Relaxed structures: Au2AgSn4

The amount of Ga in Au2AgSn4 was varied, by putting it in place of one Sn atom (4-fold site) in cells of 28 and 7 atoms. In each cell the atoms and the lattice relaxed.

Ga substituting for Sn (4-fold site) in Au2AgSn4 (R-3m), 6.25% Ga, relaxed in r2SCAN (VASP):
{"group": "R3m", "cell": {"a": 9.055, "c": 28.046}, "sites": [["Ag", "3a", 0, 0, 0.0002], ["Ag", "9b", 0.0005, 0.5002, 0.0004], ["Au", "3a", 0, 0, 0.0993], ["Au", "3a", 0, 0, 0.9004], ["Au", "9b", 0.1673, 0.3345, 0.2336], ["Au", "9b", 0.1755, 0.351, 0.4338], ["Ga", "3a", 0, 0, 0.7989], ["Sn", "3a", 0, 0, 0.2017], ["Sn", "3a", 0, 0, 0.3822], ["Sn", "3a", 0, 0, 0.6175], ["Sn", "9b", 0.0034, 0.5017, 0.3828], ["Sn", "9b", 0.1669, 0.3339, 0.9514], ["Sn", "9b", 0.1683, 0.3367, 0.1298], ["Sn", "9b", 0.169, 0.338, 0.5348]]}

Ga substituting for Sn (4-fold site) in Au2AgSn4 (R-3m), 6.25% Ga, relaxed in PBEsol (VASP):
{"group": "R3m", "cell": {"a": 8.993, "c": 27.777}, "sites": [["Ag", "3a", 0, 0, 0.0004], ["Ag", "9b", 0.0003, 0.5002, 0.0003], ["Au", "3a", 0, 0, 0.0992], ["Au", "3a", 0, 0, 0.901], ["Au", "9b", 0.1674, 0.3348, 0.2339], ["Au", "9b", 0.1752, 0.3504, 0.4333], ["Ga", "3a", 0, 0, 0.799], ["Sn", "3a", 0, 0, 0.2018], ["Sn", "3a", 0, 0, 0.381], ["Sn", "3a", 0, 0, 0.6187], ["Sn", "9b", 0.0027, 0.5013, 0.3815], ["Sn", "9b", 0.1669, 0.3337, 0.9527], ["Sn", "9b", 0.1685, 0.3369, 0.1298], ["Sn", "9b", 0.1691, 0.3383, 0.5348]]}

Ga substituting for Sn (4-fold site) in Au2AgSn4 (R-3m), 25% Ga, relaxed in r2SCAN (VASP):
7
Lattice="3.8306 -2.2116 0.0231 3.8306 2.2116 0.0231 -2.6104 0 9.3633" pbc="T T T"
Sn 2.545 0 1.426
Au -0.017 0 2.829
Sn 5.084 0 3.834
Ga -0.035 0 5.716
Au 5.068 0 6.564
Sn 2.506 0 7.881
Ag 5.051 0 9.387

Ga substituting for Sn (4-fold site) in Au2AgSn4 (R-3m), 25% Ga, relaxed in PBEsol (VASP):
7
Lattice="3.8047 -2.1967 0.023 3.8047 2.1967 0.023 -2.5926 0 9.2771" pbc="T T T"
Sn 2.528 0 1.366
Au -0.017 0 2.789
Sn 5.05 0 3.799
Ga -0.034 0 5.656
Au 5.034 0 6.518
Sn 2.489 0 7.863
Ag 5.017 0 9.302
